Crystal record: Zr3Nb2Cr3N8 (Pm)

This crystal was built from Ti3Nb2Cr3N8 (Pm; itself made from TiN by substitution) by replacing Ti by Zr.

How was it computed?
The DFT code relaxed the cell in PBEsol, with the DFT code's soft PAW datasets, plane waves to 420 eV, Gaussian smearing of 0.1 eV. That geometry also served for r2SCAN. A copy was also relaxed with the machine-learned potential MACE-MPA-0.

Computing times, on virtual CPUs of a shared Intel Xeon (Granite Rapids) server
Method | k-points | One run
PBEsol | 6×11×3 | 2.5 min on 8 CPUs
r2SCAN | 6×11×3 | 2.5 min on 6 CPUs
HSE06 | 4×6×2 | 5.8 min on 6 CPUs
MACE-MPA-0 | n/a | under 1 s on 1 CPU
One run is the wall time to compute the 16-atom cell from scratch, at fixed geometry with those k-points, plus any analysis of its bands, orbitals and charges, which differs between methods.

Bulk Zr3Nb2Cr3N8 was computed with parallel spins. At its relaxed geometry under PBEsol, the lower of two antiparallel starts ends about 30 meV per magnetic atom higher, and no other order was tried.

Where are the atoms?
The crystal is monoclinic (Pm). Its primitive cell in extended XYZ format, in Å:
16
Lattice="-0.9868 5.3544 0 0 0 3.1054 9.8402 -0.0436 0" pbc="T T T"
N 7.852 3.354 0
N 5.959 2.006 1.553
N 3.529 0.617 0
N 0.437 4.588 1.553
N 8.399 0.544 1.553
N 5.447 4.683 0
N 3.006 3.347 1.553
N 0.862 2.137 0
Zr 4.504 2.675 0
Zr 9.24 2.626 1.553
Zr 5 -0.006 1.553
Cr 6.596 3.975 1.553
Cr 7.089 1.264 0
Cr 1.784 4.021 0
Nb 0.05 0.043 0
Nb 2.059 1.258 1.553

What is known of its stability?
At 0 K, MACE-MPA-0 finds it unstable, with imaginary vibration in a supercell of 64 atoms (down to 33i cm⁻¹).

What does the calculation predict?
Property | Method and value
Formation energy (eV/atom) | PBEsol gives −1.182, MACE-MPA-0 gives −1.006
Spin moment per atom (μB) | PBEsol gives 0.40, r2SCAN gives 0.43
Volume per atom (Å³) | PBEsol gives 10.22, MACE-MPA-0 gives 10.53
Bulk modulus (GPa) | MACE-MPA-0 gives 225

It has no band gap in PBEsol, and the states at the Fermi level are mainly Cr d and Nb d.